Relaxed structures: MnFeAs

In MnFeAs, every As atom was replaced by P or Sb. Each began in the structure of MnFeAs, and the atoms and the lattice relaxed within its symmetry.

MnFeP (P4/nmm), spin-polarized, relaxed in PBEsol (Quantum ESPRESSO):
{"group": "P4/nmm", "origin": 2, "cell": {"a": 3.488, "c": 5.541}, "sites": [["Fe", "2a", 0.25, 0.75, 0], ["Mn", "2c", 0.25, 0.25, 0.6483], ["P", "2c", 0.25, 0.25, 0.2441]]}

MnFeSb (P4/nmm), spin-polarized, relaxed in PBEsol (Quantum ESPRESSO):
{"group": "P4/nmm", "origin": 2, "cell": {"a": 3.934, "c": 11.89}, "sites": [["Fe", "2a", 0.25, 0.75, 0], ["Fe", "2b", 0.25, 0.75, 0.5], ["Mn", "2c", 0.25, 0.25, 0.3684], ["Mn", "2c", 0.25, 0.25, 0.8685], ["Sb", "2c", 0.25, 0.25, 0.1393], ["Sb", "2c", 0.25, 0.25, 0.6393]]}

MnFeSb (P4/nmm), held on the lattice of MnFeAs, spin-polarized, relaxed in PBEsol (Quantum ESPRESSO):
{"group": "P4/nmm", "origin": 2, "cell": {"a": 3.657, "c": 5.769}, "sites": [["Fe", "2a", 0.25, 0.75, 0], ["Mn", "2c", 0.25, 0.25, 0.7489], ["Sb", "2c", 0.25, 0.25, 0.3144]]}
